Relaxed structures: Ta3Nb2CN4

One point defect at a time was put into Ta3Nb2CN4: C vacancy; N-on-C antisite; N vacancy (site 4 of 4). The perfect cell has 40 atoms. Its lattice was held, and the atoms relaxed.

Ta3Nb2CN4 (P3m1), relaxed in r2SCAN (VASP):
{"group": "P3m1", "cell": {"a": 2.966, "c": 14.383}, "sites": [["C", "1a", 0, 0, 0.3998], ["N", "1a", 0, 0, 0.1976], ["N", "1a", 0, 0, 0.6025], ["N", "1a", 0, 0, 0.8009], ["N", "1a", 0, 0, 0.9995], ["Nb", "1b", "1/3", "2/3", 0.499], ["Nb", "1b", "1/3", "2/3", 0.6995], ["Ta", "1b", "1/3", "2/3", 0.0999], ["Ta", "1b", "1/3", "2/3", 0.3017], ["Ta", "1b", "1/3", "2/3", 0.8995]]}

Ta3Nb2CN4 (P3m1), relaxed in PBEsol (VASP):
{"group": "P3m1", "cell": {"a": 2.948, "c": 14.298}, "sites": [["C", "1a", 0, 0, 0.5999], ["N", "1a", 0, 0, 0.0005], ["N", "1a", 0, 0, 0.1995], ["N", "1a", 0, 0, 0.3975], ["N", "1a", 0, 0, 0.8023], ["Nb", "1b", "1/3", "2/3", 0.3004], ["Nb", "1b", "1/3", "2/3", 0.5005], ["Ta", "1b", "1/3", "2/3", 0.1006], ["Ta", "1b", "1/3", "2/3", 0.6986], ["Ta", "1b", "1/3", "2/3", 0.9002]]}

A neutral C vacancy in Ta3Nb2CN4 (P3m1), 40-atom cell, relaxed in r2SCAN (VASP):
{"group": "P3m1", "cell": {"a": 5.931, "c": 14.383}, "sites": [["C", "3d", 0.0024, 0.5012, 0.6], ["N", "1a", 0, 0, 0.0007], ["N", "1a", 0, 0, 0.1989], ["N", "1a", 0, 0, 0.3978], ["N", "1a", 0, 0, 0.8025], ["N", "3d", 0, 0.5, 0.0005], ["N", "3d", 0.0001, 0.5001, 0.1991], ["N", "3d", 0.0017, 0.5008, 0.8022], ["N", "3d", 0.0023, 0.5011, 0.3979], ["Nb", "1c", "2/3", "1/3", 0.2996], ["Nb", "1c", "2/3", "1/3", 0.5007], ["Nb", "3d", 0.1664, 0.3329, 0.3], ["Nb", "3d", 0.1686, 0.3371, 0.499], ["Ta", "1c", "2/3", "1/3", 0.1004], ["Ta", "1c", "2/3", "1/3", 0.6984], ["Ta", "1c", "2/3", "1/3", 0.9008], ["Ta", "3d", 0.1663, 0.3327, 0.9005], ["Ta", "3d", 0.1667, 0.3333, 0.1004], ["Ta", "3d", 0.1687, 0.3374, 0.7005]]}

A neutral C vacancy in Ta3Nb2CN4 (P3m1), 40-atom cell, relaxed in PBEsol (VASP):
{"group": "P3m1", "cell": {"a": 5.896, "c": 14.298}, "sites": [["C", "3d", 0.0025, 0.5013, 0.5997], ["N", "1a", 0, 0, 0.0008], ["N", "1a", 0, 0, 0.1993], ["N", "1a", 0, 0, 0.3981], ["N", "1a", 0, 0, 0.802], ["N", "3d", 0, 0.5, 0.1996], ["N", "3d", 0.0018, 0.5009, 0.802], ["N", "3d", 0.0024, 0.5012, 0.398], ["N", "3d", 0.5, 0.0001, 0.0005], ["Nb", "1c", "2/3", "1/3", 0.2997], ["Nb", "1c", "2/3", "1/3", 0.5002], ["Nb", "3d", 0.1664, 0.3328, 0.3001], ["Nb", "3d", 0.1683, 0.3365, 0.4988], ["Ta", "1c", "2/3", "1/3", 0.1005], ["Ta", "1c", "2/3", "1/3", 0.6987], ["Ta", "1c", "2/3", "1/3", 0.9008], ["Ta", "3d", 0.1664, 0.3327, 0.9004], ["Ta", "3d", 0.1666, 0.3333, 0.1005], ["Ta", "3d", 0.1683, 0.3366, 0.7005]]}

A neutral N-on-C antisite in Ta3Nb2CN4 (P3m1), 40-atom cell, relaxed in r2SCAN (VASP):
{"group": "P3m1", "cell": {"a": 5.931, "c": 14.383}, "sites": [["C", "3d", 0.0001, 0.5001, 0.6001], ["N", "1a", 0, 0, 0.0004], ["N", "1a", 0, 0, 0.1992], ["N", "1a", 0, 0, 0.398], ["N", "1a", 0, 0, 0.6011], ["N", "1a", 0, 0, 0.8017], ["N", "3d", 0.0016, 0.5008, 0.8019], ["N", "3d", 0.0018, 0.5009, 0.398], ["N", "3d", 0.5001, 0.0001, 0.0004], ["N", "3d", 0.5001, 0.0001, 0.1991], ["Nb", "1c", "2/3", "1/3", 0.3004], ["Nb", "1c", "2/3", "1/3", 0.5008], ["Nb", "3d", 0.1667, 0.3333, 0.3004], ["Nb", "3d", 0.167, 0.334, 0.5007], ["Ta", "1c", "2/3", "1/3", 0.1004], ["Ta", "1c", "2/3", "1/3", 0.6984], ["Ta", "1c", "2/3", "1/3", 0.9], ["Ta", "3d", 0.1667, 0.3333, 0.1004], ["Ta", "3d", 0.1667, 0.3334, 0.9001], ["Ta", "3d", 0.1671, 0.3343, 0.6988]]}

A neutral N-on-C antisite in Ta3Nb2CN4 (P3m1), 40-atom cell, relaxed in PBEsol (VASP):
{"group": "P3m1", "cell": {"a": 5.896, "c": 14.298}, "sites": [["C", "3d", 0.0002, 0.5001, 0.5998], ["N", "1a", 0, 0, 0.0004], ["N", "1a", 0, 0, 0.1996], ["N", "1a", 0, 0, 0.398], ["N", "1a", 0, 0, 0.6006], ["N", "1a", 0, 0, 0.8016], ["N", "3d", 0.0016, 0.5008, 0.8017], ["N", "3d", 0.0018, 0.5009, 0.3981], ["N", "3d", 0.5001, 0.0001, 0.0004], ["N", "3d", 0.5001, 0.0002, 0.1995], ["Nb", "1c", "2/3", "1/3", 0.3005], ["Nb", "1c", "2/3", "1/3", 0.5003], ["Nb", "3d", 0.1667, 0.3333, 0.3005], ["Nb", "3d", 0.1669, 0.3337, 0.5003], ["Ta", "1c", "2/3", "1/3", 0.1005], ["Ta", "1c", "2/3", "1/3", 0.6986], ["Ta", "1c", "2/3", "1/3", 0.9001], ["Ta", "3d", 0.1667, 0.3333, 0.1005], ["Ta", "3d", 0.1667, 0.3333, 0.9001], ["Ta", "3d", 0.167, 0.334, 0.6989]]}

A neutral N vacancy (site 4 of 4) in Ta3Nb2CN4 (P3m1), 40-atom cell, relaxed in r2SCAN (VASP):
{"group": "P3m1", "cell": {"a": 5.931, "c": 14.383}, "sites": [["C", "1a", 0, 0, 0.6008], ["C", "3d", 0.0012, 0.5006, 0.6001], ["N", "1a", 0, 0, 0.0006], ["N", "1a", 0, 0, 0.1993], ["N", "1a", 0, 0, 0.3975], ["N", "3d", 0, 0.5, 0.1989], ["N", "3d", 0.0003, 0.5001, 0.0004], ["N", "3d", 0.0024, 0.5012, 0.8028], ["N", "3d", 0.5001, 0.0003, 0.3975], ["Nb", "1c", "2/3", "1/3", 0.3004], ["Nb", "1c", "2/3", "1/3", 0.5], ["Nb", "3d", 0.1661, 0.3323, 0.5009], ["Nb", "3d", 0.1667, 0.3333, 0.3005], ["Ta", "1c", "2/3", "1/3", 0.1011], ["Ta", "1c", "2/3", "1/3", 0.6989], ["Ta", "1c", "2/3", "1/3", 0.8997], ["Ta", "3d", 0.1663, 0.3326, 0.1006], ["Ta", "3d", 0.168, 0.336, 0.9011], ["Ta", "3d", 0.1683, 0.3367, 0.6971]]}

A neutral N vacancy (site 4 of 4) in Ta3Nb2CN4 (P3m1), 40-atom cell, relaxed in PBEsol (VASP):
{"group": "P3m1", "cell": {"a": 5.896, "c": 14.298}, "sites": [["C", "1a", 0, 0, 0.6006], ["C", "3d", 0.0015, 0.5008, 0.5998], ["N", "1a", 0, 0, 0.0002], ["N", "1a", 0, 0, 0.1997], ["N", "1a", 0, 0, 0.3976], ["N", "3d", 0.0002, 0.5001, 0.1993], ["N", "3d", 0.0004, 0.5002, 0.0006], ["N", "3d", 0.0023, 0.5011, 0.8025], ["N", "3d", 0.5001, 0.0003, 0.3976], ["Nb", "1c", "2/3", "1/3", 0.3004], ["Nb", "1c", "2/3", "1/3", 0.4996], ["Nb", "3d", 0.1662, 0.3323, 0.5005], ["Nb", "3d", 0.1667, 0.3333, 0.3005], ["Ta", "1c", "2/3", "1/3", 0.1012], ["Ta", "1c", "2/3", "1/3", 0.6992], ["Ta", "1c", "2/3", "1/3", 0.8998], ["Ta", "3d", 0.1663, 0.3326, 0.1007], ["Ta", "3d", 0.1678, 0.3356, 0.901], ["Ta", "3d", 0.168, 0.3361, 0.6975]]}
